Computed properties of AuAsSe (Pca21)

This crystal was modelled from AuAsS (Pca21) by replacing S by Se.

The geometry is from HSE06+D3 (VASP, 450 eV cutoff) under symmetry constraints. Values from r2SCAN+D3(BJ) (VASP) and rev-vdW-DF2 (Quantum ESPRESSO) follow a separate relaxation.

Computing times, on virtual CPUs of a shared Intel Xeon server
Method | k-points | One run
HSE06+D3 (VASP) | 2×2×2 | not given
rev-vdW-DF2 (Quantum ESPRESSO) | 4×5×5 | 2.5 min on 8 CPUs
r2SCAN+D3(BJ) (VASP) | 4×5×5 | not given
One run is the wall time to compute the 12-atom cell from scratch, at fixed geometry with those k-points, plus any analysis of its bands, orbitals and charges, which differs between methods. Semilocal runs correct the energies, forces and stresses of HSE06+D3 (VASP) for a coarse k-mesh, and a single run's time leaves them out.

The cell's proportions changed by 79% as it relaxed. HSE06+D3 (VASP): In tests on layered crystals, this functional mostly had a layer's own lattice within 1%, but put the layers 2 to 3% too far apart. The HSE06+D3 k-mesh is coarse, which can put its gap about 0.1 eV off.

The crystal is orthorhombic (Pca21). Its primitive cell in extended XYZ format, in Å:
12
Lattice="5.9064 0 0 0 5.816 0 0 0 8.1188" pbc="T T T"
Se 0.783 2.06 7.341
Se 5.123 3.756 3.282
Se 2.17 2.06 3.282
Se 3.736 3.756 7.341
As 0.536 4.991 4.851
As 5.371 0.825 0.791
As 2.418 4.991 0.791
As 3.489 0.825 4.851
Au 0.156 4.415 8.056
Au 5.75 1.401 3.997
Au 2.797 4.415 3.997
Au 3.109 1.401 8.056

Band gap (eV): HSE06+D3 gives 0.90, r2SCAN+D3(BJ) gives 0.48
Formation energy (eV/atom): r2SCAN+D3(BJ) gives −0.092, rev-vdW-DF2 gives −0.044
Volume per atom (Å³): HSE06+D3 gives 23.24, r2SCAN+D3(BJ) gives 23.08, rev-vdW-DF2 gives 23.30

In HSE06+D3 the gap is indirect.